Relaxed structures: CrPAs

Shear strain was applied to CrPAs between [010] and [001]. The strain is the decrease of the right angle between them, in hundredths of a radian. Indices refer to the conventional cell of the ordered crystal (C2/m). Only the atoms relaxed in the strained cells.

CrPAs (C2/m), +1.5% shear strain between [010] and [001], relaxed in PBEsol:
{"group": "P-1", "cell": {"a": 3.076, "b": 4.475, "c": 6.395, "alpha": 90.81, "beta": 103.22, "gamma": 109.67}, "sites": [["As", "2i", 0.2103, 0.8026, 0.6145], ["Cr", "2i", 0.4472, 0.6115, 0.2875], ["P", "2i", 0.1163, 0.2611, 0.9715]]}

CrPAs (C2/m), +3% shear strain between [010] and [001], relaxed in PBEsol:
{"group": "P-1", "cell": {"a": 3.076, "b": 4.464, "c": 6.377, "alpha": 91.15, "beta": 102.56, "gamma": 109.29}, "sites": [["As", "2i", 0.2126, 0.8027, 0.615], ["Cr", "2i", 0.4447, 0.6114, 0.2873], ["P", "2i", 0.1163, 0.261, 0.9715]]}

CrPAs (C2/m), +4.5% shear strain between [010] and [001], relaxed in PBEsol:
{"group": "P-1", "cell": {"a": 3.076, "b": 4.453, "c": 6.359, "alpha": 91.48, "beta": 101.9, "gamma": 108.91}, "sites": [["As", "2i", 0.2154, 0.803, 0.6158], ["Cr", "2i", 0.4418, 0.6111, 0.2871], ["P", "2i", 0.1163, 0.2609, 0.9714]]}
